Crystal record: LaH2I (R-3m)

The starting structure is a calculated one, made by putting other elements into a structure from the Materials Project or the Crystallography Open Database and relaxing it with the learned potential PET-OMat.

Structure relaxed by r2SCAN+D3(BJ) in our DFT code. Relaxed separately: the hybrid HSE06+D3(BJ) (our DFT code), rVV10 (our DFT code) and the machine-learned potential PET-OMAD-S+D3(BJ).

Computing times, on virtual CPUs of a shared AMD EPYC server
Method | k-points | One run
r2SCAN+D3(BJ) (our DFT code) | 7×7×7 | 38 s on 1 CPU
r2SCAN+D3(BJ) (VASP) | 7×7×7 | not given
rVV10 (our DFT code) | 7×7×7 | 56 s on 1 CPU
r2SCAN (VASP) | 7×7×7 | not given
TASK (VASP) | 7×7×7 | not given
DD-RSH-CAM (VASP) | 4×4×4 | not given
HSE06+D3(BJ) (our DFT code) | 4×4×4 | 40 s on 1 CPU
PET-OMAD-S+D3(BJ) | n/a | under 1 s on 1 CPU
One run is the wall time to compute the 8-atom cell from scratch, at fixed geometry with those k-points, plus any analysis of its bands, orbitals and charges, which differs between methods. One run of DD-RSH-CAM (VASP) leaves out the run for its permittivity. Semilocal runs correct the energies, forces and stresses of HSE06+D3(BJ) (our DFT code) for a coarse k-mesh, and a single run's time leaves them out.

Spin-orbit coupling is left out of the properties listed below, though the crystal holds I. The formation energy's elemental references include the I2 molecule. HSE06+D3(BJ) (our DFT code): In tests on layered crystals, this functional made a layer's own lattice about 1% too small, and put the layers about 3% too close. The HSE06+D3(BJ) k-mesh is coarse, which can put its gap about 0.05 eV off.

data_LaH2I
_symmetry_space_group_name_H-M 'R-3m'
_symmetry_Int_Tables_number 166
_cell_length_a 4.103
_cell_length_b 4.103
_cell_length_c 34.163
_cell_angle_alpha 90
_cell_angle_beta 90
_cell_angle_gamma 120
loop_
_atom_site_label
_atom_site_fract_x
_atom_site_fract_y
_atom_site_fract_z
H1 0 0 0.1875
H2 0 0 0.4553
I1 0 0 0.2823
La1 0 0 0.1165

Property | r2SCAN+D3(BJ) | HSE06+D3(BJ) | rVV10 | PET-OMAD-S+D3(BJ)
Band gap (eV) | 2.58 | 3.03 | 2.24 | n/a
Formation energy (eV/atom) | −1.218 | −1.250 | −1.124 | −0.983
Volume per atom (Å³) | 20.75 | 19.54 | 20.99 | 18.84
Bulk modulus (GPa) | n/a | 39 | 35 | 47
Harmonic-mean electron mass (m_e) | 1.920 | 1.313 | 2.066 | n/a
Harmonic-mean hole mass (m_e) | 1.48 | 0.84 | 2.56 | n/a

In r2SCAN+D3(BJ) the gap is indirect; the valence edge is mainly H s and La f; the conduction edge is mainly La d and La f.

At 0 K, r2SCAN+D3(BJ) finds no imaginary vibration at the zone centre.